Relaxed structures: HfZrGa2

Biaxial strain was applied to HfZrGa2 in the (100) plane. Positive strain is tensile. Indices refer to the conventional cell of the ordered crystal (C2). On the tetragonal axes of the simpler crystal in which Zr and Hf aren't told apart, (100) is of the type {001}. The atoms and the rest of the lattice relaxed, so that the only stress is the imposed one.

HfZrGa2 (C2), -1.5% biaxial strain in the (100) plane, relaxed in r2SCAN (VASP):
{"group": "C2", "cell": {"a": 20.42, "b": 5.361, "c": 5.361, "beta": 90.01}, "sites": [["Ga", "4c", 0.085, 0.7499, 0.2489], ["Ga", "4c", 0.0858, 0.2489, 0.751], ["Ga", "4c", 0.1642, 0.9984, 0.5002], ["Ga", "4c", 0.165, 0.5004, 0.9997], ["Hf", "4c", 0.0519, 0.7487, 0.7492], ["Hf", "4c", 0.1981, 0, 0.0004], ["Zr", "4c", 0.0516, 0.25, 0.2508], ["Zr", "4c", 0.1984, 0.4987, 0.4996]]}

HfZrGa2 (C2), -1.5% biaxial strain in the (100) plane, relaxed in PBEsol (VASP):
{"group": "C2", "cell": {"a": 20.309, "b": 5.323, "c": 5.324, "beta": 90.0}, "sites": [["Ga", "4c", 0.0849, 0.2512, 0.7489], ["Ga", "4c", 0.0855, 0.7501, 0.251], ["Ga", "4c", 0.1645, 0.4999, 0.0002], ["Ga", "4c", 0.1651, 0.0014, 0.4997], ["Hf", "4c", 0.0517, 0.2499, 0.2491], ["Hf", "4c", 0.1983, 0.5013, 0.5004], ["Zr", "4c", 0.0515, 0.7514, 0.7508], ["Zr", "4c", 0.1985, 0, 0.9996]]}

HfZrGa2 (C2), -3% biaxial strain in the (100) plane, relaxed in r2SCAN (VASP):
{"group": "C2", "cell": {"a": 20.618, "b": 5.279, "c": 5.279, "beta": 90.0}, "sites": [["Ga", "4c", 0.0858, 0.7502, 0.2484], ["Ga", "4c", 0.0865, 0.2485, 0.7516], ["Ga", "4c", 0.1635, 0.9982, 0.5006], ["Ga", "4c", 0.1642, 0.5006, 0.9994], ["Hf", "4c", 0.0504, 0.7483, 0.7486], ["Hf", "4c", 0.1996, 0.0004, 0.0007], ["Zr", "4c", 0.0502, 0.2504, 0.2513], ["Zr", "4c", 0.1998, 0.4984, 0.4993]]}

HfZrGa2 (C2), -3% biaxial strain in the (100) plane, relaxed in PBEsol (VASP):
{"group": "C2", "cell": {"a": 20.523, "b": 5.242, "c": 5.243, "beta": 90.0}, "sites": [["Ga", "4c", 0.0857, 0.7501, 0.2487], ["Ga", "4c", 0.0862, 0.2486, 0.7512], ["Ga", "4c", 0.1638, 0.9983, 0.5005], ["Ga", "4c", 0.1643, 0.5004, 0.9994], ["Hf", "4c", 0.05, 0.7484, 0.7488], ["Hf", "4c", 0.2001, 0.0003, 0.0008], ["Zr", "4c", 0.0499, 0.2503, 0.2511], ["Zr", "4c", 0.2001, 0.4984, 0.4992]]}

HfZrGa2 (C2), -4.5% biaxial strain in the (100) plane, relaxed in r2SCAN (VASP) (doubtful):
{"group": "C2", "cell": {"a": 20.869, "b": 5.198, "c": 5.198, "beta": 90.0}, "sites": [["Ga", "4c", 0.0866, 0.7484, 0.2516], ["Ga", "4c", 0.0873, 0.2501, 0.7487], ["Ga", "4c", 0.1627, 0.5012, 0.9989], ["Ga", "4c", 0.1634, 0.9977, 0.501], ["Hf", "4c", 0.0486, 0.7503, 0.7514], ["Hf", "4c", 0.2014, 0.4979, 0.4988], ["Zr", "4c", 0.0485, 0.2483, 0.2488], ["Zr", "4c", 0.2015, 0.001, 0.0012]]}

HfZrGa2 (C2), -4.5% biaxial strain in the (100) plane, relaxed in PBEsol (VASP):
{"group": "C2", "cell": {"a": 20.789, "b": 5.161, "c": 5.161, "beta": 90.0}, "sites": [["Ga", "4c", 0.0865, 0.2514, 0.7487], ["Ga", "4c", 0.087, 0.7499, 0.2512], ["Ga", "4c", 0.163, 0.4992, 0.0009], ["Ga", "4c", 0.1635, 0.002, 0.4991], ["Hf", "4c", 0.0481, 0.2497, 0.2488], ["Hf", "4c", 0.2019, 0.5019, 0.5012], ["Zr", "4c", 0.0481, 0.7516, 0.7511], ["Zr", "4c", 0.2019, 0.9993, 0.9988]]}

HfZrGa2 (C2), -4.5% biaxial strain in the (100) plane, other dimensions held, relaxed in r2SCAN (VASP):
{"group": "C2", "cell": {"a": 20.268, "b": 5.198, "c": 5.198, "beta": 90.0}, "sites": [["Ga", "4c", 0.0858, 0.7501, 0.2487], ["Ga", "4c", 0.0866, 0.2487, 0.7512], ["Ga", "4c", 0.1634, 0.998, 0.5005], ["Ga", "4c", 0.1641, 0.5007, 0.9994], ["Hf", "4c", 0.0502, 0.7485, 0.7489], ["Hf", "4c", 0.1998, 0.0004, 0.0007], ["Zr", "4c", 0.05, 0.2502, 0.251], ["Zr", "4c", 0.2, 0.4983, 0.4993]]}

HfZrGa2 (C2), -4.5% biaxial strain in the (100) plane, other dimensions held, relaxed in PBEsol (VASP):
{"group": "C2", "cell": {"a": 20.15, "b": 5.161, "c": 5.161, "beta": 90.0}, "sites": [["Ga", "4c", 0.0857, 0.2513, 0.7488], ["Ga", "4c", 0.0863, 0.7499, 0.2512], ["Ga", "4c", 0.1637, 0.4995, 0.0006], ["Ga", "4c", 0.1643, 0.0018, 0.4994], ["Hf", "4c", 0.0499, 0.2498, 0.249], ["Hf", "4c", 0.2001, 0.5017, 0.5008], ["Zr", "4c", 0.0498, 0.7515, 0.751], ["Zr", "4c", 0.2002, 0.9996, 0.9992]]}
